Relaxed structures: GeS2

In GeS2, one S atom in 24 (site 2 of 3) was replaced by Si, I or Bi. All runs used one cell of 36 atoms, in which the atoms and the lattice relaxed.

GeS2 (Fdd2), relaxed in PBEsol:
{"group": "Fdd2", "cell": {"a": 10.995, "b": 22.549, "c": 7.986}, "sites": [["Ge", "8a", 0, 0, 0.0123], ["Ge", "16b", 0.1174, 0.1118, 0.2503], ["S", "16b", 0.0399, 0.4265, 0.3325], ["S", "16b", 0.0821, 0.3717, 0.7692], ["S", "16b", 0.0833, 0.2713, 0.4106]]}

Si substituting for S (site 2 of 3) in GeS2 (Fdd2), 1 in 24, relaxed in PBEsol:
36
Lattice="-0.1364 0.1432 -8.3222 10.9717 0.2148 0.1867 -5.7064 -11.0972 0.1084" pbc="T T T"
S -2.189 -8.402 -8.104
S -1.496 -5.072 -8.127
Ge 6.606 -7.742 -7.786
S -0.553 -1.691 -7.094
S 6.058 -5.784 -6.86
S 5.534 -9.231 -6.522
Ge -2.88 -5.371 -6.392
Si 1.062 -8.956 -6.332
S 4.412 -2.597 -6.255
Ge 6.547 -2.03 -6.284
Ge -1.38 -8.58 -6.006
S 6.895 0.101 -5.328
S 7.857 -3.264 -4.982
S -2.015 -6.711 -4.855
S -2.396 -10.254 -4.841
S 1.74 -2.524 -4.284
Ge 3.927 -2.911 -4.082
Ge 1.418 -8.108 -4.029
S 3.655 -8.414 -3.839
Ge -0.566 -10.762 -3.712
S 0.937 -5.937 -3.622
S 4.498 -4.942 -3.377
S 4.986 -1.548 -2.664
S 0.303 -9.233 -2.369
S -1.06 -2.772 -2.346
Ge 2.608 -5.433 -2.246
Ge 1.127 -2.355 -2.15
Ge 4.022 -8.446 -1.663
S 6.201 -7.95 -1.63
S 1.667 -0.324 -1.435
S 3.342 -10.385 -0.796
S 2.151 -3.778 -0.815
S 2.826 -6.919 -0.596
S 7.207 -2.161 -0.102
Ge 9.36 -2.835 -0.02
Ge 10.93 0.182 0.151

Si substituting for S (site 2 of 3) in GeS2 (Fdd2), 1 in 24, relaxed in r2SCAN:
36
Lattice="-0.1352 0.1607 -8.4232 11.0292 0.2162 0.186 -5.7362 -11.1947 0.1326" pbc="T T T"
S -2.183 -8.512 -8.154
S -1.467 -5.027 -8.124
Ge 6.681 -7.812 -7.912
S -0.639 -1.627 -7.168
S 6.128 -5.839 -7.028
S 5.573 -9.268 -6.647
Ge -2.919 -5.389 -6.462
Ge 6.525 -2.048 -6.362
Si 1.043 -9.021 -6.347
S 4.382 -2.575 -6.316
Ge -1.404 -8.62 -6.043
S 6.879 0.087 -5.417
S 7.793 -3.301 -5.043
S -2.086 -6.747 -4.932
S -2.403 -10.277 -4.84
S 1.717 -2.524 -4.288
Ge 3.908 -2.898 -4.142
Ge 1.466 -8.204 -4.044
S 3.698 -8.52 -3.869
Ge -0.575 -10.841 -3.745
S 0.997 -6.039 -3.621
S 4.504 -4.918 -3.432
S 4.982 -1.531 -2.742
S 0.334 -9.341 -2.407
Ge 2.66 -5.48 -2.265
S -1.069 -2.803 -2.309
Ge 1.12 -2.4 -2.149
Ge 4.123 -8.513 -1.708
S 6.304 -8.048 -1.661
S 1.702 -0.417 -1.35
S 3.435 -10.444 -0.842
S 2.159 -3.837 -0.848
S 2.97 -6.96 -0.635
S 7.212 -2.224 -0.069
Ge 9.382 -2.833 0.012
Ge 10.987 0.189 0.156

I substituting for S (site 2 of 3) in GeS2 (Fdd2), 1 in 24, spin-polarized, relaxed in PBEsol:
36
Lattice="-0.2071 -0.022 -7.7829 11.5924 0.066 0.2672 -5.8621 -11.2413 -0.165" pbc="T T T"
Ge 6.962 -8.14 -7.574
S -1.386 -5.252 -7.423
I 0.766 -8.31 -6.76
S 6.538 -6.117 -6.732
S -0.726 -1.794 -6.479
S 5.937 -9.591 -6.224
Ge -3.095 -5.674 -6.05
Ge -1.66 -8.797 -6.05
S 4.862 -2.879 -5.984
Ge 7.04 -2.466 -5.747
S -2.021 -10.799 -5.169
S 7.529 -0.447 -4.935
S -2.442 -7.279 -4.623
S 8.127 -3.886 -4.408
S 1.958 -2.629 -4.128
Ge 4.133 -3.073 -3.879
S 3.658 -8.439 -3.81
Ge 5.676 0.008 -3.771
Ge 1.402 -8.112 -3.727
S 4.487 -5.202 -3.35
S 0.887 -6.208 -2.601
S 0.298 -9.661 -2.449
S 5.127 -1.697 -2.433
S -0.847 -2.877 -2.257
Ge 1.328 -2.452 -1.995
S 6.578 -8.299 -1.937
Ge 2.865 -5.552 -1.853
Ge 4.379 -8.621 -1.73
S 1.735 -0.388 -1.27
S 3.782 -10.633 -0.977
S 2.474 -3.752 -0.586
S -2.259 -8.624 -0.332
S 3.646 -7.017 -0.333
Ge -1.561 -3.101 -0.16
S 7.859 -2.571 -0.107
Ge 11.522 0.05 0.259

I substituting for S (site 2 of 3) in GeS2 (Fdd2), 1 in 24, spin-polarized, relaxed in r2SCAN:
36
Lattice="-0.2542 -0.0096 -7.902 11.7416 0.0583 0.3374 -5.9301 -11.3199 -0.183" pbc="T T T"
Ge 7.045 -8.217 -7.636
S -1.46 -5.22 -7.477
I 0.696 -8.364 -6.838
S 6.634 -6.192 -6.803
S -0.815 -1.778 -6.617
S 6.041 -9.685 -6.291
Ge -1.724 -8.829 -6.159
S 4.87 -2.9 -6.022
Ge 8.555 -5.637 -5.815
Ge 7.052 -2.503 -5.805
S -2.057 -10.804 -5.215
S 7.537 -0.476 -5.02
S -2.517 -7.305 -4.75
S 8.111 -3.928 -4.45
S 1.961 -2.684 -4.131
Ge -0.211 -11.285 -4.018
Ge 4.148 -3.069 -3.916
S 3.767 -8.553 -3.776
Ge 1.526 -8.208 -3.744
S 4.568 -5.153 -3.278
S 0.983 -6.299 -2.671
S 0.337 -9.737 -2.537
S 5.144 -1.663 -2.505
S -0.881 -2.908 -2.26
Ge 1.299 -2.5 -2.009
S 6.678 -8.348 -1.87
Ge 2.908 -5.579 -1.852
Ge 4.478 -8.657 -1.691
S 1.703 -0.438 -1.291
S 3.879 -10.649 -0.892
S 2.407 -3.813 -0.585
S -2.284 -8.718 -0.319
S 3.709 -7.033 -0.348
Ge -1.605 -3.107 -0.165
S 7.958 -2.618 -0.032
Ge 11.674 0.046 0.335

Bi substituting for S (site 2 of 3) in GeS2 (Fdd2), 1 in 24, spin-polarized, relaxed in PBEsol:
36
Lattice="-0.1919 0.098 -8.1811 11.2128 0.0833 0.2651 -5.6942 -11.2364 0.002" pbc="T T T"
Ge 6.806 -8.012 -7.77
S -1.291 -5.136 -7.686
S 6.301 -5.986 -6.991
S -0.712 -1.645 -6.881
Bi 1.174 -8.525 -6.571
S 5.69 -9.446 -6.468
Ge -2.979 -5.538 -6.267
S 4.52 -2.839 -6.202
Ge 6.69 -2.349 -6.063
Ge -1.492 -8.686 -6.037
S 7.082 -0.194 -5.457
S -2.221 -10.558 -5
S -2.394 -7.06 -4.758
S 7.857 -3.673 -4.696
S 1.8 -2.599 -4.191
Ge -0.309 -11.088 -3.997
Ge 3.983 -3.023 -4.046
Ge 1.496 -8.149 -3.898
S 3.73 -8.448 -3.8
S 4.478 -5.092 -3.387
S 0.874 -6.145 -3.061
S 5.113 -1.642 -2.703
S 0.379 -9.555 -2.529
S -0.969 -2.887 -2.236
Ge 1.206 -2.436 -2.051
Ge 2.739 -5.512 -2.047
S 6.466 -8.283 -1.754
Ge 4.266 -8.592 -1.664
S 1.66 -0.375 -1.354
S 3.559 -10.559 -0.858
S 2.317 -3.794 -0.687
S 3.348 -6.959 -0.437
Ge -1.562 -3.137 -0.103
S -2.053 -8.662 0.028
S 7.468 -2.623 -0.023
Ge 11.117 0.081 0.234
